Relaxed structures: WNb3S7Te

Biaxial strain was applied to WNb3S7Te in the (001) plane. Positive strain is tensile. Indices refer to the conventional cell of the ordered crystal (Pm). The atoms and the rest of the lattice relaxed, so that the only stress is the imposed one.

WNb3S7Te (Pm), -2.4% biaxial strain in the (001) plane, relaxed in r2SCAN+rVV10 (VASP):
{"group": "Pm", "cell": {"a": 5.65, "b": 3.265, "c": 12.685, "beta": 90.28}, "sites": [["Nb", "1a", 0.3292, 0, 0.744], ["Nb", "1b", 0.179, 0.5, 0.263], ["Nb", "1b", 0.8414, 0.5, 0.7438], ["S", "1a", 0.3331, 0, 0.1377], ["S", "1a", 0.3362, 0, 0.3876], ["S", "1a", 0.6657, 0, 0.6208], ["S", "1a", 0.6681, 0, 0.8665], ["S", "1b", 0.1681, 0.5, 0.6186], ["S", "1b", 0.1709, 0.5, 0.8698], ["S", "1b", 0.8284, 0.5, 0.3775], ["Te", "1b", 0.8277, 0.5, 0.1089], ["W", "1a", 0.6522, 0, 0.2619]]}

WNb3S7Te (Pm), -2.4% biaxial strain in the (001) plane, relaxed in rev-vdW-DF2 (VASP):
{"group": "Pm", "cell": {"a": 5.626, "b": 3.252, "c": 12.6, "beta": 90.14}, "sites": [["Nb", "1a", 0.3334, 0, 0.2563], ["Nb", "1b", 0.1694, 0.5, 0.7364], ["Nb", "1b", 0.8352, 0.5, 0.2564], ["S", "1a", 0.336, 0, 0.862], ["S", "1a", 0.3378, 0, 0.6118], ["S", "1a", 0.666, 0, 0.1305], ["S", "1a", 0.668, 0, 0.3826], ["S", "1b", 0.1668, 0.5, 0.1296], ["S", "1b", 0.168, 0.5, 0.3826], ["S", "1b", 0.8252, 0.5, 0.6171], ["Te", "1b", 0.8318, 0.5, 0.897], ["W", "1a", 0.6624, 0, 0.7378]]}

WNb3S7Te (Pm), -1.2% biaxial strain in the (001) plane, relaxed in r2SCAN+rVV10 (VASP):
{"group": "Pm", "cell": {"a": 5.719, "b": 3.305, "c": 12.64, "beta": 90.31}, "sites": [["Nb", "1a", 0.3285, 0, 0.7441], ["Nb", "1b", 0.1807, 0.5, 0.2629], ["Nb", "1b", 0.842, 0.5, 0.7438], ["S", "1a", 0.3332, 0, 0.1378], ["S", "1a", 0.3364, 0, 0.3872], ["S", "1a", 0.6654, 0, 0.6216], ["S", "1a", 0.6681, 0, 0.8659], ["S", "1b", 0.1682, 0.5, 0.6192], ["S", "1b", 0.1711, 0.5, 0.8695], ["S", "1b", 0.8289, 0.5, 0.376], ["Te", "1b", 0.827, 0.5, 0.1099], ["W", "1a", 0.6505, 0, 0.2619]]}

WNb3S7Te (Pm), -1.2% biaxial strain in the (001) plane, relaxed in rev-vdW-DF2 (VASP):
{"group": "Pm", "cell": {"a": 5.696, "b": 3.292, "c": 12.535, "beta": 90.12}, "sites": [["Nb", "1a", 0.3323, 0, 0.7441], ["Nb", "1b", 0.1769, 0.5, 0.2632], ["Nb", "1b", 0.8359, 0.5, 0.7438], ["S", "1a", 0.3351, 0, 0.1365], ["S", "1a", 0.3373, 0, 0.3887], ["S", "1a", 0.6665, 0, 0.6182], ["S", "1a", 0.6672, 0, 0.8691], ["S", "1b", 0.167, 0.5, 0.618], ["S", "1b", 0.168, 0.5, 0.8705], ["S", "1b", 0.8281, 0.5, 0.3798], ["Te", "1b", 0.8294, 0.5, 0.1059], ["W", "1a", 0.6563, 0, 0.2621]]}

WNb3S7Te (Pm), +1.2% biaxial strain in the (001) plane, relaxed in r2SCAN+rVV10 (VASP):
{"group": "Pm", "cell": {"a": 5.858, "b": 3.385, "c": 12.55, "beta": 90.29}, "sites": [["Nb", "1a", 0.3278, 0, 0.7443], ["Nb", "1b", 0.1817, 0.5, 0.2631], ["Nb", "1b", 0.8439, 0.5, 0.7437], ["S", "1a", 0.3336, 0, 0.1386], ["S", "1a", 0.3363, 0, 0.3864], ["S", "1a", 0.6655, 0, 0.6229], ["S", "1a", 0.6681, 0, 0.8646], ["S", "1b", 0.1695, 0.5, 0.6203], ["S", "1b", 0.1717, 0.5, 0.8687], ["S", "1b", 0.8281, 0.5, 0.3739], ["Te", "1b", 0.8254, 0.5, 0.1115], ["W", "1a", 0.6482, 0, 0.2621]]}

WNb3S7Te (Pm), +1.2% biaxial strain in the (001) plane, relaxed in rev-vdW-DF2 (VASP):
{"group": "Pm", "cell": {"a": 5.834, "b": 3.372, "c": 12.436, "beta": 90.21}, "sites": [["Nb", "1a", 0.3309, 0, 0.7445], ["Nb", "1b", 0.1815, 0.5, 0.263], ["Nb", "1b", 0.8377, 0.5, 0.7438], ["S", "1a", 0.3351, 0, 0.1363], ["S", "1a", 0.3367, 0, 0.3884], ["S", "1a", 0.6661, 0, 0.6198], ["S", "1a", 0.6679, 0, 0.8678], ["S", "1b", 0.1677, 0.5, 0.6191], ["S", "1b", 0.1689, 0.5, 0.8701], ["S", "1b", 0.8292, 0.5, 0.3765], ["Te", "1b", 0.8275, 0.5, 0.1084], ["W", "1a", 0.6508, 0, 0.2623]]}

WNb3S7Te (Pm), +2.4% biaxial strain in the (001) plane, relaxed in r2SCAN+rVV10 (VASP):
{"group": "Pm", "cell": {"a": 5.928, "b": 3.425, "c": 12.502, "beta": 90.26}, "sites": [["Nb", "1a", 0.3282, 0, 0.7444], ["Nb", "1b", 0.1815, 0.5, 0.2631], ["Nb", "1b", 0.8453, 0.5, 0.7436], ["S", "1a", 0.3334, 0, 0.139], ["S", "1a", 0.3357, 0, 0.3859], ["S", "1a", 0.6662, 0, 0.6235], ["S", "1a", 0.6687, 0, 0.8641], ["S", "1b", 0.1706, 0.5, 0.6208], ["S", "1b", 0.1724, 0.5, 0.8684], ["S", "1b", 0.8271, 0.5, 0.373], ["Te", "1b", 0.8241, 0.5, 0.1121], ["W", "1a", 0.6469, 0, 0.2622]]}

WNb3S7Te (Pm), +2.4% biaxial strain in the (001) plane, relaxed in rev-vdW-DF2 (VASP):
{"group": "Pm", "cell": {"a": 5.903, "b": 3.412, "c": 12.388, "beta": 90.26}, "sites": [["Nb", "1a", 0.33, 0, 0.7447], ["Nb", "1b", 0.1816, 0.5, 0.2629], ["Nb", "1b", 0.84, 0.5, 0.7438], ["S", "1a", 0.3346, 0, 0.1367], ["S", "1a", 0.3367, 0, 0.3878], ["S", "1a", 0.666, 0, 0.6209], ["S", "1a", 0.6684, 0, 0.867], ["S", "1b", 0.1686, 0.5, 0.6195], ["S", "1b", 0.17, 0.5, 0.8701], ["S", "1b", 0.8287, 0.5, 0.3753], ["Te", "1b", 0.8259, 0.5, 0.109], ["W", "1a", 0.6494, 0, 0.2624]]}

WNb3S7Te (Pm), +2.4% biaxial strain in the (001) plane, other dimensions held, relaxed in r2SCAN+rVV10 (VASP):
{"group": "Pm", "cell": {"a": 5.928, "b": 3.425, "c": 12.595, "beta": 90.31}, "sites": [["Nb", "1a", 0.3274, 0, 0.7442], ["Nb", "1b", 0.1823, 0.5, 0.2632], ["Nb", "1b", 0.8446, 0.5, 0.7436], ["S", "1a", 0.3338, 0, 0.1401], ["S", "1a", 0.3367, 0, 0.3852], ["S", "1a", 0.6653, 0, 0.6242], ["S", "1a", 0.6682, 0, 0.8632], ["S", "1b", 0.1696, 0.5, 0.6215], ["S", "1b", 0.172, 0.5, 0.8673], ["S", "1b", 0.828, 0.5, 0.3723], ["Te", "1b", 0.8247, 0.5, 0.1131], ["W", "1a", 0.6476, 0, 0.2622]]}

WNb3S7Te (Pm), +2.4% biaxial strain in the (001) plane, other dimensions held, relaxed in rev-vdW-DF2 (VASP):
{"group": "Pm", "cell": {"a": 5.903, "b": 3.412, "c": 12.487, "beta": 90.27}, "sites": [["Nb", "1a", 0.3302, 0, 0.7446], ["Nb", "1b", 0.183, 0.5, 0.2629], ["Nb", "1b", 0.8373, 0.5, 0.7438], ["S", "1a", 0.3356, 0, 0.1376], ["S", "1a", 0.3377, 0, 0.387], ["S", "1a", 0.6654, 0, 0.6215], ["S", "1a", 0.6677, 0, 0.8664], ["S", "1b", 0.1672, 0.5, 0.6206], ["S", "1b", 0.1687, 0.5, 0.8687], ["S", "1b", 0.83, 0.5, 0.3744], ["Te", "1b", 0.8271, 0.5, 0.1101], ["W", "1a", 0.6501, 0, 0.2623]]}
